Relaxed structures: VAsBr

A uniaxial stress strained VAsBr along [1-100]. Positive strain is tensile. The atoms and the rest of the lattice relaxed, so that the only stress is the imposed one.

VAsBr (P3m1), spin-polarized, relaxed in PBE+D3(BJ) (VASP):
{"group": "P3m1", "cell": {"a": 3.333, "c": 6.043}, "sites": [["As", "1c", "2/3", "1/3", 0.7356], ["Br", "1b", "1/3", "2/3", 0.2706], ["V", "1a", 0, 0, 0.9938]]}

VAsBr (P3m1), -2% uniaxial strain along [1-100], spin-polarized, relaxed in PBE+D3(BJ) (VASP):
{"group": "Cm", "cell": {"a": 5.656, "b": 3.339, "c": 6.094, "beta": 90.6}, "sites": [["As", "2a", 0.1668, 0.5, 0.2652], ["Br", "2a", 0.3321, 0, 0.7302], ["V", "2a", 0.0011, 0, 0.0047]]}

VAsBr (P3m1), -1% uniaxial strain along [1-100], spin-polarized, relaxed in PBE+D3(BJ) (VASP):
{"group": "Cm", "cell": {"a": 5.714, "b": 3.335, "c": 6.068, "beta": 90.29}, "sites": [["As", "2a", 0.1666, 0.5, 0.2649], ["Br", "2a", 0.3327, 0, 0.7297], ["V", "2a", 0.0007, 0, 0.0054]]}

VAsBr (P3m1), +1% uniaxial strain along [1-100], spin-polarized, relaxed in PBE+D3(BJ) (VASP):
{"group": "Cm", "cell": {"a": 5.829, "b": 3.331, "c": 6.018, "beta": 90.25}, "sites": [["As", "2a", 0.333, 0, 0.264], ["Br", "2a", 0.1657, 0.5, 0.7288], ["V", "2a", 0.0013, 0, 0.0072]]}

VAsBr (P3m1), +2% uniaxial strain along [1-100], spin-polarized, relaxed in PBE+D3(BJ) (VASP):
{"group": "Cm", "cell": {"a": 5.887, "b": 3.338, "c": 5.99, "beta": 90.45}, "sites": [["As", "2a", 0.3326, 0, 0.263], ["Br", "2a", 0.1646, 0.5, 0.7281], ["V", "2a", 0.0029, 0, 0.0089]]}

VAsBr (P3m1), +2% uniaxial strain along [1-100], other dimensions held, spin-polarized, relaxed in PBE+D3(BJ) (VASP):
{"group": "Cm", "cell": {"a": 5.887, "b": 3.332, "c": 6.043, "beta": 90.0}, "sites": [["As", "2a", 0.3304, 0, 0.2617], ["Br", "2a", 0.1661, 0.5, 0.7299], ["V", "2a", 0.0034, 0, 0.0084]]}
